Relaxed structures: TaGa3

In TaGa3, every Ga atom was replaced by Al, Ni or Ge. Each began in the structure of TaGa3, and the atoms and the lattice relaxed within its symmetry.

TaGa3 (I4/mmm), relaxed in LDA (VASP):
{"group": "I4/mmm", "cell": {"a": 3.742, "c": 8.571}, "sites": [["Ga", "2b", 0, 0, 0.5], ["Ga", "4d", 0, 0.5, 0.25], ["Ta", "2a", 0, 0, 0]]}

TaGe3 (I4/mmm), unstable to distortion according to a learned potential, relaxed in PBEsol (our DFT code):
{"group": "I4/mmm", "cell": {"a": 3.849, "c": 9.062}, "sites": [["Ge", "2b", 0, 0, 0.5], ["Ge", "4d", 0, 0.5, 0.25], ["Ta", "2a", 0, 0, 0]]}

TaGe3 (I4/mmm), unstable to distortion according to a learned potential, relaxed in LDA (VASP):
{"group": "I4/mmm", "cell": {"a": 3.834, "c": 9.045}, "sites": [["Ge", "2b", 0, 0, 0.5], ["Ge", "4d", 0, 0.5, 0.25], ["Ta", "2a", 0, 0, 0]]}

TaGe3 (I4/mmm), unstable to distortion according to a learned potential, relaxed in r2SCAN (our DFT code):
{"group": "I4/mmm", "cell": {"a": 3.849, "c": 9.218}, "sites": [["Ge", "2b", 0, 0, 0.5], ["Ge", "4d", 0, 0.5, 0.25], ["Ta", "2a", 0, 0, 0]]}

TaNi3 (I4/mmm), held on the lattice of TaGa3, spin-polarized, relaxed in PBEsol (our DFT code):
{"group": "I4/mmm", "cell": {"a": 3.777, "c": 8.631}, "sites": [["Ni", "2b", 0, 0, 0.5], ["Ni", "4d", 0, 0.5, 0.25], ["Ta", "2a", 0, 0, 0]]}

TaNi3 (I4/mmm), held on the lattice of TaGa3, spin-polarized, relaxed in LDA (VASP):
{"group": "I4/mmm", "cell": {"a": 3.742, "c": 8.571}, "sites": [["Ni", "2b", 0, 0, 0.5], ["Ni", "4d", 0, 0.5, 0.25], ["Ta", "2a", 0, 0, 0]]}

TaNi3 (I4/mmm), held on the lattice of TaGa3, spin-polarized, relaxed in r2SCAN (our DFT code):
{"group": "I4/mmm", "cell": {"a": 3.789, "c": 8.666}, "sites": [["Ni", "2b", 0, 0, 0.5], ["Ni", "4d", 0, 0.5, 0.25], ["Ta", "2a", 0, 0, 0]]}
